Relaxed structures: Ta2AlC

Biaxial strain was applied to Ta2AlC in the (11-20) plane. Positive strain is tensile. The atoms and the rest of the lattice relaxed, so that the only stress is the imposed one.

Ta2AlC (P63/mmc), relaxed in MS-PBEl (VASP):
{"group": "P6_3/mmc", "cell": {"a": 3.076, "c": 13.921}, "sites": [["Al", "2c", "1/3", "2/3", 0.25], ["C", "2a", 0, 0, 0], ["Ta", "4f", "1/3", "2/3", 0.5898]]}

Ta2AlC (P63/mmc), -1% biaxial strain in the (11-20) plane, relaxed in r2SCAN (our DFT code):
{"group": "Cmcm", "cell": {"a": 3.097, "b": 5.272, "c": 13.792}, "sites": [["Al", "4c", 0, 0.3292, 0.75], ["C", "4a", 0, 0, 0], ["Ta", "8f", 0, 0.3346, 0.0909]]}

Ta2AlC (P63/mmc), -1% biaxial strain in the (11-20) plane, relaxed in PBEsol (our DFT code):
{"group": "Cmcm", "cell": {"a": 3.09, "b": 5.259, "c": 13.718}, "sites": [["Al", "4c", 0, 0.3292, 0.75], ["C", "4a", 0, 0, 0], ["Ta", "8f", 0, 0.3346, 0.0904]]}

Ta2AlC (P63/mmc), -1% biaxial strain in the (11-20) plane, relaxed in MS-PBEl (VASP):
{"group": "Cmcm", "cell": {"a": 3.099, "b": 5.274, "c": 13.782}, "sites": [["Al", "4c", 0, 0.3293, 0.75], ["C", "4a", 0, 0, 0], ["Ta", "8f", 0, 0.3346, 0.0902]]}

Ta2AlC (P63/mmc), -1% biaxial strain in the (11-20) plane, relaxed in HSE06 (our DFT code):
{"group": "Cmcm", "cell": {"a": 3.098, "b": 5.275, "c": 13.747}, "sites": [["Al", "4c", 0, 0.3296, 0.75], ["C", "4a", 0, 0, 0], ["Ta", "8f", 0, 0.3344, 0.0901]]}

Ta2AlC (P63/mmc), -2% biaxial strain in the (11-20) plane, relaxed in r2SCAN (our DFT code):
{"group": "Cmcm", "cell": {"a": 3.125, "b": 5.219, "c": 13.652}, "sites": [["Al", "4c", 0, 0.3244, 0.75], ["C", "4a", 0, 0, 0], ["Ta", "8f", 0, 0.3359, 0.0913]]}

Ta2AlC (P63/mmc), -2% biaxial strain in the (11-20) plane, relaxed in PBEsol (our DFT code):
{"group": "Cmcm", "cell": {"a": 3.118, "b": 5.206, "c": 13.579}, "sites": [["Al", "4c", 0, 0.3242, 0.75], ["C", "4a", 0, 0, 0], ["Ta", "8f", 0, 0.3361, 0.0909]]}

Ta2AlC (P63/mmc), -2% biaxial strain in the (11-20) plane, relaxed in MS-PBEl (VASP):
{"group": "Cmcm", "cell": {"a": 3.127, "b": 5.221, "c": 13.643}, "sites": [["Al", "4c", 0, 0.3244, 0.75], ["C", "4a", 0, 0, 0], ["Ta", "8f", 0, 0.336, 0.0907]]}

Ta2AlC (P63/mmc), -2% biaxial strain in the (11-20) plane, relaxed in HSE06 (our DFT code):
{"group": "Cmcm", "cell": {"a": 3.126, "b": 5.222, "c": 13.608}, "sites": [["Al", "4c", 0, 0.325, 0.75], ["C", "4a", 0, 0, 0], ["Ta", "8f", 0, 0.3357, 0.0905]]}

Ta2AlC (P63/mmc), -3% biaxial strain in the (11-20) plane, relaxed in r2SCAN (our DFT code):
{"group": "Cmcm", "cell": {"a": 3.15, "b": 5.166, "c": 13.513}, "sites": [["Al", "4c", 0, 0.3191, 0.75], ["C", "4a", 0, 0, 0], ["Ta", "8f", 0, 0.3371, 0.0918]]}

Ta2AlC (P63/mmc), -3% biaxial strain in the (11-20) plane, relaxed in PBEsol (our DFT code):
{"group": "Cmcm", "cell": {"a": 3.143, "b": 5.153, "c": 13.441}, "sites": [["Al", "4c", 0, 0.3188, 0.75], ["C", "4a", 0, 0, 0], ["Ta", "8f", 0, 0.3374, 0.0913]]}

Ta2AlC (P63/mmc), -3% biaxial strain in the (11-20) plane, relaxed in MS-PBEl (VASP):
{"group": "Cmcm", "cell": {"a": 3.152, "b": 5.168, "c": 13.504}, "sites": [["Al", "4c", 0, 0.3192, 0.75], ["C", "4a", 0, 0, 0], ["Ta", "8f", 0, 0.3372, 0.0911]]}

Ta2AlC (P63/mmc), -3% biaxial strain in the (11-20) plane, relaxed in HSE06 (our DFT code):
{"group": "Cmcm", "cell": {"a": 3.153, "b": 5.169, "c": 13.469}, "sites": [["Al", "4c", 0, 0.3198, 0.75], ["C", "4a", 0, 0, 0], ["Ta", "8f", 0, 0.3369, 0.0909]]}

Ta2AlC (P63/mmc), -3% biaxial strain in the (11-20) plane, other dimensions held, relaxed in r2SCAN (our DFT code):
{"group": "Cmcm", "cell": {"a": 3.075, "b": 5.166, "c": 13.513}, "sites": [["Al", "4c", 0, 0.3252, 0.75], ["C", "4a", 0, 0, 0], ["Ta", "8f", 0, 0.3358, 0.0924]]}

Ta2AlC (P63/mmc), -3% biaxial strain in the (11-20) plane, other dimensions held, relaxed in PBEsol (our DFT code):
{"group": "Cmcm", "cell": {"a": 3.067, "b": 5.153, "c": 13.441}, "sites": [["Al", "4c", 0, 0.3251, 0.75], ["C", "4a", 0, 0, 0], ["Ta", "8f", 0, 0.3359, 0.092]]}

Ta2AlC (P63/mmc), -3% biaxial strain in the (11-20) plane, other dimensions held, relaxed in MS-PBEl (VASP):
{"group": "Cmcm", "cell": {"a": 3.076, "b": 5.168, "c": 13.504}, "sites": [["Al", "4c", 0, 0.3252, 0.75], ["C", "4a", 0, 0, 0], ["Ta", "8f", 0, 0.3359, 0.0918]]}

Ta2AlC (P63/mmc), -3% biaxial strain in the (11-20) plane, other dimensions held, relaxed in HSE06 (our DFT code):
{"group": "Cmcm", "cell": {"a": 3.076, "b": 5.169, "c": 13.469}, "sites": [["Al", "4c", 0, 0.3256, 0.75], ["C", "4a", 0, 0, 0], ["Ta", "8f", 0, 0.3357, 0.0915]]}
